Relaxed structures: Ni3Cu3Sn2

Biaxial strain was applied to Ni3Cu3Sn2 in the (001) plane. Positive strain is tensile. Indices refer to the conventional cell of the ordered crystal (Amm2). On the hexagonal axes of the simpler crystal in which Ni and Cu aren't told apart, (001) is of the type {10-10}. The atoms and the rest of the lattice relaxed, so that the only stress is the imposed one.

Ni3Cu3Sn2 (Amm2), +1.2% biaxial strain in the (001) plane, relaxed in PBEsol (VASP):
{"group": "Amm2", "cell": {"a": 4.297, "b": 5.418, "c": 9.084}, "sites": [["Cu", "2b", 0.5, 0, 0.1561], ["Cu", "4d", 0, 0.229, 0.0799], ["Ni", "2a", 0, 0, 0.8355], ["Ni", "4e", 0.5, 0.2458, 0.9192], ["Sn", "2a", 0, 0, 0.3403], ["Sn", "2b", 0.5, 0, 0.6698]]}

Ni3Cu3Sn2 (Amm2), +2.4% biaxial strain in the (001) plane, relaxed in PBEsol (VASP):
{"group": "Amm2", "cell": {"a": 4.348, "b": 5.482, "c": 8.981}, "sites": [["Cu", "2b", 0.5, 0, 0.1558], ["Cu", "4d", 0, 0.2273, 0.0809], ["Ni", "2a", 0, 0, 0.8354], ["Ni", "4e", 0.5, 0.2472, 0.9182], ["Sn", "2a", 0, 0, 0.3417], ["Sn", "2b", 0.5, 0, 0.6691]]}

Ni3Cu3Sn2 (Amm2), +3.6% biaxial strain in the (001) plane, relaxed in PBEsol (VASP):
{"group": "Amm2", "cell": {"a": 4.399, "b": 5.546, "c": 8.882}, "sites": [["Cu", "2b", 0.5, 0, 0.1551], ["Cu", "4d", 0, 0.2256, 0.0817], ["Ni", "2a", 0, 0, 0.8352], ["Ni", "4e", 0.5, 0.2491, 0.9172], ["Sn", "2a", 0, 0, 0.343], ["Sn", "2b", 0.5, 0, 0.6688]]}

Ni3Cu3Sn2 (Amm2), +3.6% biaxial strain in the (001) plane, other dimensions held, relaxed in PBEsol (VASP):
{"group": "Amm2", "cell": {"a": 4.399, "b": 5.546, "c": 9.192}, "sites": [["Cu", "2b", 0.5, 0, 0.1545], ["Cu", "4d", 0, 0.226, 0.0796], ["Ni", "2a", 0, 0, 0.8356], ["Ni", "4e", 0.5, 0.2477, 0.9193], ["Sn", "2a", 0, 0, 0.3412], ["Sn", "2b", 0.5, 0, 0.6709]]}
